Computed properties of La3P2O (Immm)

La3P2O was derived from La3P2S (Immm) by replacing S by O.

We optimised the atoms and lattice with plane-wave r2SCAN in our DFT code, keeping the symmetry. For comparison we relaxed it with the hybrid HSE06 (our DFT code), PBEsol (our DFT code) and the machine-learned potential MACE-MPA-0.

Computing times, on virtual CPUs of a shared AMD EPYC server
Method | k-points | One run
r2SCAN (our DFT code) | 8×8×8 | 65 s on 1 CPU
PBEsol (our DFT code) | 8×8×8 | 44 s on 1 CPU
r2SCAN (our DFT code, second run) | 8×8×8 | 41 s on 1 CPU
HSE06 (our DFT code) | 7×7×7 | 44 s on 4 CPUs
MACE-MPA-0 | n/a | under 1 s on 1 CPU
One run is the wall time to compute the 6-atom cell from scratch, at fixed geometry with those k-points, plus any analysis of its bands, orbitals and charges, which differs between methods.

A machine-learned potential finds that this structure, once disturbed, distorts and gains at least 11 meV per atom. The formation energy's elemental references include orthorhombic P. HSE06 tends to make a metal's bands too wide and its moments too large, so a GGA is often nearer to measurement. The density of states is a broadened average over interpolated bands, and can be 20% or more from the value at the Fermi level itself.

The crystal is orthorhombic (Immm). Its primitive cell in POSCAR format:
La3P2O
1.0
-4.0582 0 0
0 5.866 0
2.0291 -2.933 -6.0778
P O La
2 1 3
Direct
0.3277 0.8277 0.6555
0.6723 0.1723 0.3445
0 0.5 0
0 0 0
0.651 0.651 0.3019
0.349 0.349 0.6981

At 0 K, r2SCAN finds it unstable, with imaginary vibration at the zone centre (down to 90i cm⁻¹).

Property | r2SCAN | HSE06 | PBEsol | MACE-MPA-0
Formation energy (eV/atom) | −2.148 | −2.071 | −1.938 | −2.006
Volume per atom (Å³) | 24.11 | 23.87 | 23.16 | 23.89
Bulk modulus (GPa) | n/a | 86 | 88 | 81
Density of states at E_F (states/eV per atom) | 0.28 | 0.24 | 0.29 | n/a
Shear modulus (GPa) | n/a | 49 | 47 | 45
Debye temperature from elasticity (K) | n/a | 336 | 328 | 321
Highest phonon at Γ (cm⁻¹) | 287 | 294 | 286 | 261

It has no band gap in r2SCAN, and the states at the Fermi level are mainly La d. It has none in HSE06 either. MS-B86bl in the program VASP has no result, as it failed a test of convergence.